Relaxed structures: Ba4Tl3InAs4

In Ba4Tl3InAs4, a fraction x of the As atoms was replaced by Bi. Every composition used one cell of 12 atoms with 4 of these sites, and the atoms and the lattice relaxed.

Ba4Tl3InAs4 (Cm), relaxed in PBEsol:
{"group": "Cm", "cell": {"a": 22.967, "b": 4.578, "c": 7.93, "beta": 110.19}, "sites": [["As", "2a", 0.1637, 0.5, 0.0012], ["As", "2a", 0.1646, 0, 0.4937], ["As", "2a", 0.4132, 0, 0.08], ["As", "2a", 0.4149, 0.5, 0.5814], ["Ba", "2a", 0.2471, 0, 0.9136], ["Ba", "2a", 0.2488, 0.5, 0.4154], ["Ba", "2a", 0.4962, 0.5, 0.3264], ["Ba", "2a", 0.4978, 0, 0.8342], ["In", "2a", 0.1097, 0, 0.1122], ["Tl", "2a", 0.1055, 0.5, 0.6032], ["Tl", "2a", 0.3558, 0.5, 0.855], ["Tl", "2a", 0.3563, 0, 0.357]]}

Ba4Tl3InBiAs3 (Cm), relaxed in r2SCAN:
{"group": "Cm", "cell": {"a": 23.505, "b": 4.719, "c": 8.222, "beta": 110.28}, "sites": [["As", "2a", 0.1656, 0.5, 0.3282], ["As", "2a", 0.4128, 0, 0.7455], ["As", "2a", 0.4146, 0.5, 0.249], ["Ba", "2a", 0.2501, 0, 0.573], ["Ba", "2a", 0.2545, 0.5, 0.0998], ["Ba", "2a", 0.494, 0.5, 0.664], ["Ba", "2a", 0.4946, 0, 0.1557], ["Bi", "2a", 0.163, 0, 0.8335], ["In", "2a", 0.1085, 0, 0.1261], ["Tl", "2a", 0.1014, 0.5, 0.5827], ["Tl", "2a", 0.3555, 0.5, 0.857], ["Tl", "2a", 0.3588, 0, 0.359]]}

Ba4Tl3InBi2As2 (Cm), relaxed in r2SCAN:
{"group": "Cm", "cell": {"a": 23.766, "b": 4.802, "c": 8.368, "beta": 110.58}, "sites": [["As", "2a", 0.1648, 0.5, 0.3278], ["As", "2a", 0.4157, 0.5, 0.2481], ["Ba", "2a", 0.2467, 0, 0.5692], ["Ba", "2a", 0.2526, 0.5, 0.1022], ["Ba", "2a", 0.498, 0, 0.1698], ["Ba", "2a", 0.4989, 0.5, 0.6539], ["Bi", "2a", 0.1641, 0, 0.8365], ["Bi", "2a", 0.4116, 0, 0.7435], ["In", "2a", 0.108, 0, 0.124], ["Tl", "2a", 0.1046, 0.5, 0.5892], ["Tl", "2a", 0.3511, 0.5, 0.8698], ["Tl", "2a", 0.3574, 0, 0.3392]]}

Ba4Tl3InBi3As (Cm), relaxed in r2SCAN:
{"group": "Cm", "cell": {"a": 23.946, "b": 4.887, "c": 8.51, "beta": 110.73}, "sites": [["As", "2a", 0.1644, 0.5, 0.3258], ["Ba", "2a", 0.001, 0, 0.6725], ["Ba", "2a", 0.0056, 0.5, 0.1656], ["Ba", "2a", 0.245, 0, 0.5654], ["Ba", "2a", 0.25, 0.5, 0.0981], ["Bi", "2a", 0.1646, 0, 0.8348], ["Bi", "2a", 0.4116, 0, 0.747], ["Bi", "2a", 0.4155, 0.5, 0.2474], ["In", "2a", 0.111, 0, 0.1227], ["Tl", "2a", 0.1041, 0.5, 0.5909], ["Tl", "2a", 0.3478, 0.5, 0.8514], ["Tl", "2a", 0.3528, 0, 0.3517]]}

Ba4Tl3InBi4 (Cm), relaxed in PBEsol:
{"group": "Cm", "cell": {"a": 23.878, "b": 4.899, "c": 8.479, "beta": 110.79}, "sites": [["Ba", "2a", 0.0009, 0, 0.3305], ["Ba", "2a", 0.0017, 0.5, 0.8386], ["Ba", "2a", 0.2514, 0, 0.9179], ["Ba", "2a", 0.2525, 0.5, 0.4193], ["Bi", "2a", 0.1641, 0.5, 0.9996], ["Bi", "2a", 0.1644, 0, 0.4954], ["Bi", "2a", 0.4133, 0, 0.0804], ["Bi", "2a", 0.4151, 0.5, 0.5814], ["In", "2a", 0.1053, 0, 0.1064], ["Tl", "2a", 0.1012, 0.5, 0.6001], ["Tl", "2a", 0.3517, 0.5, 0.8507], ["Tl", "2a", 0.3519, 0, 0.3532]]}
